Relaxed structures: Li2TaNbO6

One point defect at a time was put into Li2TaNbO6: Li-on-Nb antisite; F interstitial. The perfect cell has 40 atoms. Its lattice was held, and the atoms relaxed.

A neutral Li-on-Nb antisite in Li2TaNbO6 (R3), 40-atom cell, spin-polarized, relaxed in PBE (VASP):
{"group": "R3", "cell": {"a": 10.5, "c": 14.453}, "sites": [["Li", "3a", 0, 0, 0.3656], ["Li", "3a", 0, 0, 0.6637], ["Li", "3a", 0, 0, 0.8322], ["Li", "9b", 0.0037, 0.4929, 0.3641], ["Li", "9b", 0.1634, 0.8281, 0.9753], ["Nb", "9b", 0.1588, 0.3337, 0.1845], ["O", "9b", 0.0012, 0.3121, 0.4228], ["O", "9b", 0.0105, 0.1566, 0.2384], ["O", "9b", 0.0122, 0.1948, 0.5815], ["O", "9b", 0.0168, 0.6692, 0.2399], ["O", "9b", 0.03, 0.8532, 0.0838], ["O", "9b", 0.1505, 0.4524, 0.5833], ["O", "9b", 0.1599, 0.1552, 0.755], ["O", "9b", 0.1599, 0.6805, 0.091], ["Ta", "3a", 0, 0, 0.1418], ["Ta", "9b", 0.1581, 0.8168, 0.4792]]}

A neutral F interstitial in Li2TaNbO6 (R3), 40-atom cell, spin-polarized, relaxed in PBE (VASP):
{"group": "R3", "cell": {"a": 10.5, "c": 14.453}, "sites": [["F", "3a", 0, 0, 0.0005], ["Li", "3a", 0, 0, 0.3588], ["Li", "3a", 0, 0, 0.6468], ["Li", "9b", 0.0132, 0.5161, 0.3649], ["Li", "9b", 0.1623, 0.3465, 0.9726], ["Nb", "3a", 0, 0, 0.8566], ["Nb", "9b", 0.155, 0.8202, 0.1886], ["O", "9b", 0.002, 0.1877, 0.5765], ["O", "9b", 0.0029, 0.1784, 0.8948], ["O", "9b", 0.0136, 0.6432, 0.2466], ["O", "9b", 0.0231, 0.1601, 0.2428], ["O", "9b", 0.0355, 0.3459, 0.085], ["O", "9b", 0.149, 0.6691, 0.0885], ["O", "9b", 0.1561, 0.669, 0.7709], ["O", "9b", 0.1601, 0.1369, 0.7553], ["Ta", "3a", 0, 0, 0.1433], ["Ta", "9b", 0.0019, 0.4889, 0.1449]]}
